Computed properties of W4CrN5 (Amm2)

W4CrN5 was modelled from W4MoN5 (Amm2; itself made from WN by substitution) by replacing Mo by Cr.

How was it computed?
VASP relaxed the cell in PBEsol, with PBE PAW potentials (N, Cr_pv, W_sv), a 520 eV cutoff, Gaussian smearing of 0.1 eV. A copy was also relaxed with the machine-learned potential MACE-MPA-0.

Computing times, on virtual CPUs of a shared Intel Xeon (Granite Rapids) server
Method | k-points | One run
PBEsol (VASP) | 11×12×11 | 2.6 min on 8 CPUs
MACE-MPA-0 | n/a | under 1 s on 1 CPU
One run is the wall time to compute the 10-atom cell from scratch, at fixed geometry with those k-points, plus any analysis of its bands, orbitals and charges, which differs between methods.

The properties listed below are for a state with no moment on Cr. The density of states is a broadened average over interpolated bands, and can be 20% or more from the value at the Fermi level itself.

What does the calculation predict?
Property | Method and value
Formation energy (eV/atom) | PBEsol gives −0.372, MACE-MPA-0 gives −0.307
Volume per atom (Å³) | PBEsol gives 9.71, MACE-MPA-0 gives 9.56
Bulk modulus (GPa) | MACE-MPA-0 gives 446
Density of states at E_F (states/eV per atom) | PBEsol gives 0.58

It has no band gap in PBEsol, and the states at the Fermi level are mainly W d and Cr d.

What is known of its stability?
At 0 K, MACE-MPA-0 finds no imaginary vibration in a supercell of 40 atoms.

Where are the atoms?
The crystal is orthorhombic, Amm2 (No. 38), with a = 2.823 Å, b = 2.825 Å, c = 24.336 Å. Its sites are N 2a (0, 0, 0.5352), 2a (0, 0, 0.1366), 2a (0, 0, 0.7312), 2a (0, 0, 0.3308), 2a (0, 0, 0.9332); Cr 2b (1/2, 0, 0.2013); W 2b (1/2, 0, 0.0012), 2b (1/2, 0, 0.6032), 2b (1/2, 0, 0.7952), 2b (1/2, 0, 0.3988).